Computed properties of Y4Pt4Ga (C2/m)

Y4Pt4Ga was modelled from Y4Co4Ga (C2/m) by replacing Co by Pt.

Structure relaxed by r2SCAN in our DFT code. Relaxed separately: the hybrid HSE06 (our DFT code), PBEsol (our DFT code) and the machine-learned potential SevenNet-0.

Computing times, on virtual CPUs of a shared AMD EPYC server
Method | k-points | One run
r2SCAN (our DFT code) | 8×8×4 | 1.9 min on 1 CPU
PBEsol (our DFT code) | 8×8×4 | 56 s on 1 CPU
r2SCAN+rVV10 (our DFT code) | 8×8×4 | 70 s on 1 CPU
MS-PBEl (VASP) | 8×8×4 | not given
HSE03 (our DFT code) | 8×8×4 | 67 s on 8 CPUs
HSE06 (our DFT code) | 8×8×4 | 1.7 min on 8 CPUs
SevenNet-0 | n/a | under 1 s on 1 CPU
One run is the wall time to compute the 9-atom cell from scratch, at fixed geometry with those k-points, plus any analysis of its bands, orbitals and charges, which differs between methods.

HSE06 tends to make a metal's bands too wide and its moments too large, so a GGA is often nearer to measurement. The density of states is a broadened average over interpolated bands, and can be 20% or more from the value at the Fermi level itself.

The crystal is monoclinic (C2/m). Its primitive cell in fractional coordinates:
a, b, c = 5.579, 5.579, 10.045 Å; α, β, γ = 108.59°, 108.59°, 41.47°
Pt 0.3762 0.3762 0.3805
Pt 0.6238 0.6238 0.6195
Pt 0.4637 0.4637 0.1399
Pt 0.5363 0.5363 0.8601
Ga 0 0 0
Y 0.1051 0.1051 0.3888
Y 0.8949 0.8949 0.6112
Y 0.2405 0.2405 0.8367
Y 0.7595 0.7595 0.1633

At 0 K, PBEsol finds no imaginary vibration at the zone centre.

Formation energy (eV/atom): r2SCAN gives −1.253, HSE06 gives −1.294, PBEsol gives −1.128, SevenNet-0 gives −1.196
Volume per atom (Å³): r2SCAN gives 21.63, HSE06 gives 21.72, PBEsol gives 21.05, SevenNet-0 gives 21.82
Bulk modulus (GPa): r2SCAN gives 111, PBEsol gives 114, SevenNet-0 gives 104
Density of states at E_F (states/eV per atom): r2SCAN gives 0.57, HSE06 gives 0.43, PBEsol gives 0.64
Shear modulus (GPa): r2SCAN gives 29, PBEsol gives 28, SevenNet-0 gives 21
Debye temperature from elasticity (K): r2SCAN gives 202, PBEsol gives 199, SevenNet-0 gives 173
Highest phonon at Γ (cm⁻¹): PBEsol gives 235, SevenNet-0 gives 201

It has no band gap in r2SCAN. It has none in HSE03 or HSE06 either.